Relaxed structures: ZrSn2Se6

In ZrSn2Se6, one Se atom in 24 (site 3 of 3) was replaced by P, Cl or Sb. All runs used one cell of 36 atoms, in which the atoms and the lattice relaxed.

ZrSn2Se6 (P-3m1), relaxed in rVV10 (our DFT code):
{"group": "P-3m1", "cell": {"a": 3.892, "c": 18.429}, "sites": [["Se", "2d", "1/3", "2/3", 0.0782], ["Se", "2d", "1/3", "2/3", 0.415], ["Se", "2d", "1/3", "2/3", 0.746], ["Sn", "2c", 0, 0, 0.1661], ["Zr", "1b", 0, 0, 0.5]]}

ZrSn2Se6 (P-3m1), relaxed in HSE06+D3(BJ) (our DFT code):
{"group": "P-3m1", "cell": {"a": 3.762, "c": 17.875}, "sites": [["Se", "2d", "1/3", "2/3", 0.2549], ["Se", "2d", "1/3", "2/3", 0.5873], ["Se", "2d", "1/3", "2/3", 0.9207], ["Sn", "2c", 0, 0, 0.1672], ["Zr", "1b", 0, 0, 0.5]]}

ZrSn2Se6 (P-3m1), relaxed in LDA (CP2K):
{"group": "P-3m1", "cell": {"a": 3.773, "c": 17.945}, "sites": [["Se", "2d", "1/3", "2/3", 0.254], ["Se", "2d", "1/3", "2/3", 0.5862], ["Se", "2d", "1/3", "2/3", 0.9217], ["Sn", "2c", 0, 0, 0.1662], ["Zr", "1b", 0, 0, 0.5]]}

P substituting for Se (site 3 of 3) in ZrSn2Se6 (P-3m1), 1 in 24, spin-polarized, relaxed in r2SCAN+D3(BJ) (our DFT code):
{"group": "P3m1", "cell": {"a": 7.602, "c": 18.656}, "sites": [["P", "1a", 0, 0, 0.2507], ["Se", "1a", 0, 0, 0.5834], ["Se", "1a", 0, 0, 0.9168], ["Se", "1c", "2/3", "1/3", 0.087], ["Se", "1c", "2/3", "1/3", 0.4162], ["Se", "1c", "2/3", "1/3", 0.7472], ["Se", "3d", 0.0005, 0.5002, 0.5832], ["Se", "3d", 0.0024, 0.5012, 0.2537], ["Se", "3d", 0.1662, 0.3324, 0.4159], ["Se", "3d", 0.1669, 0.3339, 0.7475], ["Se", "3d", 0.1691, 0.3381, 0.0813], ["Se", "3d", 0.5004, 0.0009, 0.9169], ["Sn", "1b", "1/3", "2/3", 0.168], ["Sn", "1b", "1/3", "2/3", 0.8327], ["Sn", "3d", 0.3249, 0.1625, 0.1693], ["Sn", "3d", 0.3334, 0.1667, 0.832], ["Zr", "1b", "1/3", "2/3", 0.4991], ["Zr", "3d", 0.3333, 0.1666, 0.4997]]}

P substituting for Se (site 3 of 3) in ZrSn2Se6 (P-3m1), 1 in 24, spin-polarized, relaxed in rVV10 (our DFT code):
{"group": "P3m1", "cell": {"a": 7.774, "c": 18.31}, "sites": [["P", "1a", 0, 0, 0.25], ["Se", "1a", 0, 0, 0.5854], ["Se", "1a", 0, 0, 0.923], ["Se", "1c", "2/3", "1/3", 0.0819], ["Se", "1c", "2/3", "1/3", 0.414], ["Se", "1c", "2/3", "1/3", 0.7453], ["Se", "3d", 0.0009, 0.5005, 0.5849], ["Se", "3d", 0.0039, 0.5019, 0.2553], ["Se", "3d", 0.1659, 0.3318, 0.4136], ["Se", "3d", 0.1673, 0.3347, 0.7461], ["Se", "3d", 0.1692, 0.3383, 0.0752], ["Se", "3d", 0.5008, 0.0017, 0.9233], ["Sn", "1b", "1/3", "2/3", 0.1653], ["Sn", "1b", "1/3", "2/3", 0.8356], ["Sn", "3d", 0.3248, 0.1624, 0.1682], ["Sn", "3d", 0.3334, 0.1667, 0.8342], ["Zr", "1b", "1/3", "2/3", 0.4986], ["Zr", "3d", 0.3332, 0.1666, 0.4995]]}

Cl substituting for Se (site 3 of 3) in ZrSn2Se6 (P-3m1), 1 in 24, relaxed in r2SCAN+D3(BJ) (our DFT code):
{"group": "P3m1", "cell": {"a": 7.633, "c": 18.65}, "sites": [["Cl", "1a", 0, 0, 0.2509], ["Se", "1a", 0, 0, 0.5834], ["Se", "1a", 0, 0, 0.9165], ["Se", "1c", "2/3", "1/3", 0.078], ["Se", "1c", "2/3", "1/3", 0.417], ["Se", "1c", "2/3", "1/3", 0.7475], ["Se", "3d", 0.0001, 0.5, 0.5834], ["Se", "3d", 0.0016, 0.5008, 0.9165], ["Se", "3d", 0.165, 0.3299, 0.0859], ["Se", "3d", 0.1666, 0.3332, 0.4166], ["Se", "3d", 0.1667, 0.3335, 0.7473], ["Se", "3d", 0.5009, 0.0017, 0.2543], ["Sn", "1b", "1/3", "2/3", 0.1708], ["Sn", "1b", "1/3", "2/3", 0.8312], ["Sn", "3d", 0.3331, 0.1665, 0.8318], ["Sn", "3d", 0.3465, 0.1733, 0.1656], ["Zr", "1b", "1/3", "2/3", 0.5001], ["Zr", "3d", 0.3334, 0.1667, 0.5003]]}

Cl substituting for Se (site 3 of 3) in ZrSn2Se6 (P-3m1), 1 in 24, relaxed in rVV10 (our DFT code):
{"group": "P3m1", "cell": {"a": 7.788, "c": 18.451}, "sites": [["Cl", "1a", 0, 0, 0.2533], ["Se", "1a", 0, 0, 0.5847], ["Se", "1a", 0, 0, 0.9215], ["Se", "1c", "2/3", "1/3", 0.0734], ["Se", "1c", "2/3", "1/3", 0.4151], ["Se", "1c", "2/3", "1/3", 0.7461], ["Se", "3d", 0.002, 0.501, 0.9216], ["Se", "3d", 0.1648, 0.3296, 0.0808], ["Se", "3d", 0.1658, 0.3317, 0.7454], ["Se", "3d", 0.1668, 0.3336, 0.415], ["Se", "3d", 0.5001, 0.0002, 0.5849], ["Se", "3d", 0.5002, 0.0004, 0.2563], ["Sn", "1b", "1/3", "2/3", 0.1689], ["Sn", "1b", "1/3", "2/3", 0.8321], ["Sn", "3d", 0.3329, 0.1665, 0.8336], ["Sn", "3d", 0.3464, 0.1732, 0.164], ["Zr", "1b", "1/3", "2/3", 0.5001], ["Zr", "3d", 0.3333, 0.1666, 0.5]]}

Cl substituting for Se (site 3 of 3) in ZrSn2Se6 (P-3m1), 1 in 24, relaxed in LDA (CP2K):
{"group": "P3m1", "cell": {"a": 7.541, "c": 17.962}, "sites": [["Cl", "1a", 0, 0, 0.2543], ["Se", "1a", 0, 0, 0.5856], ["Se", "1a", 0, 0, 0.9206], ["Se", "1c", "2/3", "1/3", 0.0744], ["Se", "1c", "2/3", "1/3", 0.4133], ["Se", "1c", "2/3", "1/3", 0.7454], ["Se", "3d", 0.002, 0.501, 0.9206], ["Se", "3d", 0.1646, 0.3292, 0.0823], ["Se", "3d", 0.166, 0.3319, 0.7447], ["Se", "3d", 0.1668, 0.3336, 0.4132], ["Se", "3d", 0.5001, 0.0003, 0.5858], ["Se", "3d", 0.5004, 0.0007, 0.2573], ["Sn", "1b", "1/3", "2/3", 0.1701], ["Sn", "1b", "1/3", "2/3", 0.8313], ["Sn", "3d", 0.3329, 0.1664, 0.8327], ["Sn", "3d", 0.3469, 0.1735, 0.1652], ["Zr", "1b", "1/3", "2/3", 0.4998], ["Zr", "3d", 0.3334, 0.1667, 0.4997]]}

Sb substituting for Se (site 3 of 3) in ZrSn2Se6 (P-3m1), 1 in 24, spin-polarized, relaxed in r2SCAN+D3(BJ) (our DFT code):
{"group": "P3m1", "cell": {"a": 7.625, "c": 18.848}, "sites": [["Sb", "1a", 0, 0, 0.2651], ["Se", "1a", 0, 0, 0.5851], ["Se", "1a", 0, 0, 0.9153], ["Se", "1c", "2/3", "1/3", 0.082], ["Se", "1c", "2/3", "1/3", 0.4199], ["Se", "1c", "2/3", "1/3", 0.7477], ["Se", "3d", 0.0002, 0.5001, 0.5852], ["Se", "3d", 0.0004, 0.5002, 0.2499], ["Se", "3d", 0.1667, 0.3334, 0.4201], ["Se", "3d", 0.1669, 0.3337, 0.748], ["Se", "3d", 0.1704, 0.3408, 0.0788], ["Se", "3d", 0.5003, 0.0006, 0.9153], ["Sn", "1b", "1/3", "2/3", 0.1668], ["Sn", "1b", "1/3", "2/3", 0.8319], ["Sn", "3d", 0.3301, 0.1651, 0.1628], ["Sn", "3d", 0.3334, 0.1667, 0.8316], ["Zr", "1b", "1/3", "2/3", 0.5028], ["Zr", "3d", 0.3336, 0.1668, 0.5028]]}

Sb substituting for Se (site 3 of 3) in ZrSn2Se6 (P-3m1), 1 in 24, spin-polarized, relaxed in rVV10 (our DFT code):
{"group": "P3m1", "cell": {"a": 7.767, "c": 18.722}, "sites": [["Sb", "1a", 0, 0, 0.2669], ["Se", "1a", 0, 0, 0.5871], ["Se", "1a", 0, 0, 0.9199], ["Se", "1c", "2/3", "1/3", 0.0761], ["Se", "1c", "2/3", "1/3", 0.4191], ["Se", "1c", "2/3", "1/3", 0.7457], ["Se", "3d", 0.001, 0.5005, 0.5869], ["Se", "3d", 0.1664, 0.3328, 0.419], ["Se", "3d", 0.1671, 0.3342, 0.7462], ["Se", "3d", 0.1729, 0.3458, 0.0738], ["Se", "3d", 0.5002, 0.0005, 0.2525], ["Se", "3d", 0.5004, 0.0007, 0.9196], ["Sn", "1b", "1/3", "2/3", 0.168], ["Sn", "1b", "1/3", "2/3", 0.8333], ["Sn", "3d", 0.3304, 0.1652, 0.1595], ["Sn", "3d", 0.3335, 0.1667, 0.8327], ["Zr", "1b", "1/3", "2/3", 0.503], ["Zr", "3d", 0.3338, 0.1669, 0.5034]]}

Sb substituting for Se (site 3 of 3) in ZrSn2Se6 (P-3m1), 1 in 24, spin-polarized, relaxed in LDA (CP2K) (doubtful):
{"group": "P3m1", "cell": {"a": 7.516, "c": 18.235}, "sites": [["Sb", "1a", 0, 0, 0.2686], ["Se", "1a", 0, 0, 0.5882], ["Se", "1a", 0, 0, 0.9191], ["Se", "1c", "2/3", "1/3", 0.0766], ["Se", "1c", "2/3", "1/3", 0.4178], ["Se", "1c", "2/3", "1/3", 0.7452], ["Se", "3d", 0.0013, 0.5006, 0.5881], ["Se", "3d", 0.1662, 0.3324, 0.4172], ["Se", "3d", 0.1671, 0.3342, 0.7456], ["Se", "3d", 0.1727, 0.3454, 0.075], ["Se", "3d", 0.5002, 0.0005, 0.2531], ["Se", "3d", 0.5003, 0.0007, 0.9189], ["Sn", "1b", "1/3", "2/3", 0.1684], ["Sn", "1b", "1/3", "2/3", 0.8326], ["Sn", "3d", 0.3308, 0.1654, 0.1605], ["Sn", "3d", 0.3335, 0.1667, 0.8319], ["Zr", "1b", "1/3", "2/3", 0.5029], ["Zr", "3d", 0.3336, 0.1668, 0.5031]]}
